Relaxed structures: Cu2CdSiSe4

In Cu2CdSiSe4, one Si atom in 4 was replaced by Zn or As. All runs used one cell of 32 atoms, in which the atoms and the lattice relaxed.

Cu2CdSiSe4 (Pmn21), relaxed in r2SCAN+D3(BJ)-ATM:
{"group": "Pmn2_1", "cell": {"a": 7.982, "b": 6.776, "c": 6.543}, "sites": [["Cd", "2a", 0, 0.6513, 0.0054], ["Cu", "4b", 0.2477, 0.8242, 0.4998], ["Se", "2a", 0, 0.2918, 0.1575], ["Se", "2a", 0, 0.648, 0.6007], ["Se", "4b", 0.228, 0.1568, 0.6352], ["Si", "2a", 0, 0.3219, 0.5075]]}

Zn substituting for Si in Cu2CdSiSe4 (Pmn21), 1 in 4, relaxed in r2SCAN:
32
Lattice="0 6.8468 6.5996 0 -6.8321 6.5843 8.0098 0.0074 6.5919" pbc="T T T"
Se 0 2.313 2.623
Si 0 -2.224 3.289
Cu 1.964 1.161 3.252
Se 0 -2.023 5.596
Se 2.167 1.109 5.678
Se 0 4.864 5.675
Se 4.021 -2.405 5.911
Si 4.006 2.206 6.533
Cd 0 -4.51 6.613
Cu 2.047 -1.156 6.572
Cu 6.004 -1.198 6.635
Cd 0 2.454 6.594
Se 3.972 -4.788 8.841
Se 4.038 2.051 8.849
Se 1.89 -0.997 8.925
Se 6.172 -1.111 9.04
Se 1.838 5.729 9.048
Se 0 2.394 9.278
Cd 3.915 -2.322 9.833
Cu 2.031 1.185 9.849
Cu 6.046 1.168 9.844
Cd 4.095 4.517 9.84
Zn 0 -2.19 9.853
Se 5.814 -5.769 12.266
Se 2.195 1.07 12.274
Se 5.843 1.117 12.27
Se 3.989 -2.397 12.503
Si 4.004 2.214 13.125
Cu 2.005 -1.191 13.227
Cu 5.963 -1.149 13.164
Se 6.12 -0.989 15.517
Cu 5.978 1.192 16.441

Zn substituting for Si in Cu2CdSiSe4 (Pmn21), 1 in 4, relaxed in PBEsol:
32
Lattice="0 6.7933 6.5473 0 -6.7768 6.5301 7.945 0.0083 6.5387" pbc="T T T"
Se 0 2.281 2.602
Cu 1.953 1.148 3.233
Si 0 -2.213 3.26
Se 0 -2.002 5.575
Se 2.132 1.089 5.624
Se 0 4.832 5.633
Se 3.989 -2.353 5.861
Cu 2.032 -1.143 6.511
Si 3.975 2.195 6.48
Cd 0 2.437 6.546
Cd 0 -4.473 6.555
Cu 5.954 -1.181 6.582
Se 3.939 -4.754 8.794
Se 1.875 -0.982 8.847
Se 4.006 2.031 8.802
Se 6.106 -1.087 8.956
Se 1.839 5.698 8.965
Se 0 2.343 9.199
Cd 3.885 -2.306 9.754
Zn 0 -2.181 9.769
Cu 2.014 1.179 9.775
Cu 5.992 1.156 9.771
Cd 4.06 4.479 9.762
Se 5.784 -5.739 12.157
Se 2.161 1.046 12.165
Se 5.813 1.097 12.162
Se 3.956 -2.345 12.4
Cu 5.913 -1.135 13.05
Si 3.97 2.204 13.019
Cu 1.991 -1.173 13.12
Se 6.07 -0.974 15.386
Cu 5.931 1.187 16.313

Zn substituting for Si in Cu2CdSiSe4 (Pmn21), 1 in 4, relaxed in r2SCAN+D3(BJ)-ATM:
32
Lattice="0 6.8161 6.5771 0 -6.7932 6.5532 7.9737 0.0115 6.5652" pbc="T T T"
Se 0 2.301 2.615
Cu 1.958 1.156 3.243
Si 0 -2.212 3.274
Se 0 -2.009 5.574
Se 2.153 1.106 5.654
Se 0 4.847 5.655
Se 4.003 -2.384 5.884
Cu 2.039 -1.149 6.542
Si 3.987 2.199 6.508
Cd 0 -4.486 6.584
Cu 5.975 -1.186 6.61
Cd 0 2.443 6.57
Se 3.955 -4.759 8.804
Se 4.019 2.045 8.816
Se 1.88 -0.983 8.885
Se 6.141 -1.098 9.001
Se 1.833 5.707 9.013
Se 0 2.382 9.241
Cd 3.896 -2.305 9.792
Zn 0 -2.174 9.813
Cu 2.022 1.187 9.813
Cu 6.015 1.168 9.808
Cd 4.078 4.5 9.804
Se 5.79 -5.734 12.211
Se 2.184 1.071 12.223
Se 5.82 1.117 12.219
Se 3.97 -2.372 12.449
Cu 5.935 -1.137 13.107
Si 3.986 2.211 13.073
Cu 1.999 -1.175 13.175
Se 6.094 -0.972 15.451
Cu 5.952 1.199 16.378

As substituting for Si in Cu2CdSiSe4 (Pmn21), 1 in 4, relaxed in r2SCAN:
32
Lattice="0 6.8772 6.6183 0 -6.8494 6.5894 8.0453 0.0139 6.6038" pbc="T T T"
Se 0 2.182 2.541
Si 0 -2.219 3.275
Cu 1.993 1.166 3.291
Se 0 -2.022 5.578
Se 2.173 1.132 5.706
Se 0 4.937 5.782
Se 4.022 -2.408 5.926
Cd 0 -4.52 6.499
Si 4.02 2.233 6.548
Cu 2.037 -1.147 6.567
Cd 0 2.448 6.614
Cu 5.989 -1.193 6.666
Se 3.997 -4.812 8.839
Se 1.923 -0.952 8.936
Se 4.048 2.051 8.854
Se 6.192 -1.102 9.059
Se 1.853 5.762 9.073
Se 0 2.435 9.288
Cd 3.974 -2.37 9.865
As 0 -2.236 9.854
Cu 2.033 1.248 9.892
Cu 6.052 1.18 9.894
Cd 4.072 4.493 9.879
Se 5.815 -5.775 12.287
Se 2.23 1.088 12.302
Se 5.872 1.146 12.309
Se 4.023 -2.394 12.53
Cu 6.008 -1.133 13.17
Si 4.025 2.247 13.152
Cu 2.056 -1.179 13.27
Se 6.122 -0.938 15.54
Cu 6.012 1.262 16.495

As substituting for Si in Cu2CdSiSe4 (Pmn21), 1 in 4, relaxed in PBEsol:
32
Lattice="0 6.8159 6.5634 0 -6.7925 6.5389 7.9884 0.0117 6.5512" pbc="T T T"
Se 0 2.146 2.523
Si 0 -2.204 3.242
Cu 1.987 1.159 3.269
Se 0 -1.993 5.553
Se 2.143 1.106 5.653
Se 0 4.901 5.74
Se 3.992 -2.359 5.877
Cd 0 -4.471 6.451
Cu 2.023 -1.141 6.511
Si 3.992 2.216 6.494
Cu 5.94 -1.181 6.607
Cd 0 2.43 6.556
Se 3.975 -4.79 8.794
Se 4.014 2.014 8.806
Se 1.921 -0.941 8.861
Se 6.133 -1.079 8.976
Se 1.855 5.725 8.988
Se 0 2.381 9.205
Cd 3.948 -2.36 9.786
As 0 -2.228 9.774
Cu 2.01 1.235 9.82
Cu 6.001 1.171 9.82
Cd 4.04 4.444 9.798
Se 5.793 -5.743 12.187
Se 2.195 1.061 12.199
Se 5.845 1.117 12.205
Se 3.996 -2.347 12.428
Si 3.996 2.228 13.045
Cu 5.965 -1.13 13.062
Cu 2.048 -1.169 13.159
Se 6.067 -0.929 15.412
Cu 5.979 1.247 16.371

As substituting for Si in Cu2CdSiSe4 (Pmn21), 1 in 4, relaxed in r2SCAN+D3(BJ)-ATM:
32
Lattice="0 6.8436 6.5951 0 -6.8121 6.5622 8.0089 0.0157 6.5787" pbc="T T T"
Se 0 2.168 2.525
Si 0 -2.206 3.261
Cu 1.986 1.163 3.282
Se 0 -2.008 5.557
Se 2.158 1.128 5.683
Se 0 4.925 5.762
Se 4.003 -2.388 5.901
Cd 0 -4.498 6.466
Cu 2.027 -1.14 6.54
Si 4.001 2.223 6.523
Cu 5.956 -1.187 6.645
Cd 0 2.444 6.588
Se 3.981 -4.789 8.805
Se 4.028 2.039 8.822
Se 1.912 -0.945 8.9
Se 6.16 -1.092 9.026
Se 1.849 5.736 9.042
Se 0 2.421 9.251
Cd 3.951 -2.357 9.827
As 0 -2.226 9.818
Cd 4.057 4.47 9.843
Cu 2.021 1.246 9.858
Cu 6.023 1.179 9.86
Se 5.789 -5.747 12.238
Se 2.22 1.081 12.254
Se 5.85 1.144 12.262
Se 4.006 -2.373 12.48
Cu 5.982 -1.125 13.118
Si 4.008 2.239 13.102
Cu 2.052 -1.171 13.224
Se 6.097 -0.929 15.478
Cu 5.988 1.261 16.436
